Relaxed structures: InGa3PAs3

In InGa3PAs3, every P atom was replaced by N or Sb. Each began in the structure of InGa3PAs3, and the atoms and the lattice relaxed within its symmetry.

InGa3PAs3 (P3m1), relaxed in r2SCAN (VASP):
{"group": "P3m1", "cell": {"a": 4.031, "c": 13.362}, "sites": [["As", "1a", 0, 0, 0.9333], ["As", "1c", "2/3", "1/3", 0.1773], ["As", "1c", "2/3", "1/3", 0.6874], ["Ga", "1a", 0, 0, 0.7488], ["Ga", "1c", "2/3", "1/3", 0.5026], ["Ga", "1c", "2/3", "1/3", 0.9943], ["In", "1a", 0, 0, 0.2566], ["P", "1a", 0, 0, 0.4479]]}

InGa3PAs3 (P3m1), relaxed in PBEsol (VASP):
{"group": "P3m1", "cell": {"a": 4.023, "c": 13.332}, "sites": [["As", "1a", 0, 0, 0.9332], ["As", "1c", "2/3", "1/3", 0.1775], ["As", "1c", "2/3", "1/3", 0.6871], ["Ga", "1a", 0, 0, 0.7485], ["Ga", "1c", "2/3", "1/3", 0.5021], ["Ga", "1c", "2/3", "1/3", 0.9942], ["In", "1a", 0, 0, 0.2573], ["P", "1a", 0, 0, 0.4482]]}

InGa3NAs3 (P3m1), unstable to distortion according to a learned potential, relaxed in PBEsol (VASP):
{"group": "P3m1", "cell": {"a": 3.875, "c": 12.94}, "sites": [["As", "1a", 0, 0, 0.9315], ["As", "1c", "2/3", "1/3", 0.1876], ["As", "1c", "2/3", "1/3", 0.6742], ["Ga", "1a", 0, 0, 0.7413], ["Ga", "1c", "2/3", "1/3", 0.4832], ["Ga", "1c", "2/3", "1/3", 0.9997], ["In", "1a", 0, 0, 0.2823], ["N", "1a", 0, 0, 0.4481]]}

InGa3SbAs3 (P3m1), relaxed in r2SCAN (VASP):
{"group": "P3m1", "cell": {"a": 4.158, "c": 13.745}, "sites": [["As", "1a", 0, 0, 0.9337], ["As", "1c", "2/3", "1/3", 0.1691], ["As", "1c", "2/3", "1/3", 0.6969], ["Ga", "1a", 0, 0, 0.7536], ["Ga", "1c", "2/3", "1/3", 0.5176], ["Ga", "1c", "2/3", "1/3", 0.9901], ["In", "1a", 0, 0, 0.2407], ["Sb", "1a", 0, 0, 0.4462]]}

InGa3SbAs3 (P3m1), relaxed in PBEsol (VASP):
{"group": "P3m1", "cell": {"a": 4.148, "c": 13.701}, "sites": [["As", "1a", 0, 0, 0.9339], ["As", "1c", "2/3", "1/3", 0.1691], ["As", "1c", "2/3", "1/3", 0.6974], ["Ga", "1a", 0, 0, 0.7535], ["Ga", "1c", "2/3", "1/3", 0.518], ["Ga", "1c", "2/3", "1/3", 0.9895], ["In", "1a", 0, 0, 0.2407], ["Sb", "1a", 0, 0, 0.4459]]}
